Relaxed structures: BiSbSe2Te

A second layer was laid on a sheet of BiSbSe2Te, in different stackings. The atoms and the in-plane lattice relaxed, and the threefold axis kept the layers from sliding.

A sheet of BiSbSe2Te, two layers, parallel, Se over Sb, relaxed in PBE+D3(BJ) (VASP):
10
Lattice="4.1458 0 0 -2.0729 3.5904 0 0 0 30.5103" pbc="T T F"
Se 0 0 6.626
Bi 0 2.394 8.199
Te 2.073 1.197 10.36
Sb 0 0 12.379
Se 0 2.394 13.865
Se 0 0 16.644
Bi 0 2.394 18.221
Te 2.073 1.197 20.372
Sb 0 0 22.403
Se 0 2.394 23.885
